Relaxed structures: MoSSe

The amount of P in a sheet of MoSSe was varied, by putting it in place of one S atom in cells of 36, 24 and 12 atoms. In each cell the atoms and the in-plane lattice relaxed.

P substituting for S in a sheet of MoSSe, 8.33% P, spin-polarized, relaxed in PBE (GPAW):
36
Lattice="11.2727 0 0 -5.6364 9.7808 0 0 0 16.396" pbc="T T F"
Se 0.993 1.642 6.51
Se 6.646 1.627 6.508
Se 0.988 4.9 6.513
Se 6.624 4.88 6.513
Se -4.643 8.139 6.51
Se 1.01 8.154 6.508
S 9.474 0 6.649
P 3.823 0 6.706
S -1.814 3.26 6.65
S 3.812 3.277 6.653
S -1.824 6.504 6.653
S 3.822 6.521 6.65
Mo 1.953 0 8.199
Mo 7.623 0 8.188
Mo -0.909 1.637 8.199
Mo 4.729 1.65 8.193
Mo 1.964 3.272 8.195
Mo 7.612 3.255 8.197
Mo -0.919 4.885 8.201
Mo 4.718 4.896 8.201
Mo -3.673 6.509 8.195
Mo 1.976 6.525 8.197
Mo -0.907 8.131 8.193
Mo 4.727 8.144 8.199
S 3.819 0 9.735
S 9.465 0 9.739
S -1.817 3.258 9.744
S 3.805 3.271 9.747
S -1.831 6.51 9.747
S 3.819 6.523 9.744
Se 0.995 1.645 9.886
Se 6.645 1.622 9.878
Se 0.991 4.899 9.881
Se 6.627 4.882 9.881
Se -4.641 8.136 9.886
Se 1.009 8.158 9.878

P substituting for S in a sheet of MoSSe, 12.5% P, spin-polarized, relaxed in PBE (GPAW):
24
Lattice="5.6427 -6.5302 0 5.6427 6.5302 0 0 0 16.396" pbc="T T F"
Se 6.635 -4.887 6.514
Se 6.648 -1.626 6.507
Se 6.648 1.626 6.507
Se 6.635 4.887 6.514
S 3.822 -3.278 6.653
P 3.825 0 6.7
S 9.48 0 6.653
S 3.822 3.278 6.653
Mo 4.728 -4.897 8.203
Mo 7.617 -3.257 8.194
Mo 4.732 -1.649 8.193
Mo 1.956 0 8.199
Mo 7.627 0 8.188
Mo 4.732 1.649 8.193
Mo 7.617 3.257 8.194
Mo 4.728 4.897 8.203
S 3.814 -3.272 9.744
S 3.821 0 9.735
S 9.468 0 9.739
S 3.814 3.272 9.744
Se 6.638 -4.882 9.884
Se 6.649 -1.625 9.876
Se 6.649 1.625 9.876
Se 6.638 4.882 9.884

P substituting for S in a sheet of MoSSe, 25% P, relaxed in PBE (GPAW):
12
Lattice="5.6506 3.2698 0 -5.6506 3.2698 0 0 0 16.396" pbc="T T F"
Se 0.996 1.635 6.516
Se 0.996 4.904 6.516
P -1.816 3.27 6.641
S 3.836 3.27 6.654
Mo -0.925 1.641 8.204
Mo -3.662 3.27 8.201
Mo 1.984 3.27 8.19
Mo -0.925 4.898 8.204
S -1.822 3.27 9.747
S 3.813 3.27 9.746
Se 1.005 1.648 9.879
Se 1.005 4.892 9.879

P substituting for S in a sheet of MoSSe, 25% P, relaxed in PBEsol (VASP):
12
Lattice="5.5665 3.2207 0 -5.5665 3.2207 0 0 0 16.396" pbc="T T F"
Se 0.982 1.611 6.518
Se 0.982 4.831 6.518
P -1.788 3.221 6.638
S 3.778 3.221 6.66
Mo -0.909 1.618 8.204
Mo -3.61 3.221 8.201
Mo 1.951 3.221 8.193
Mo -0.909 4.824 8.204
S -1.796 3.221 9.741
S 3.757 3.221 9.742
Se 0.99 1.621 9.878
Se 0.99 4.82 9.878
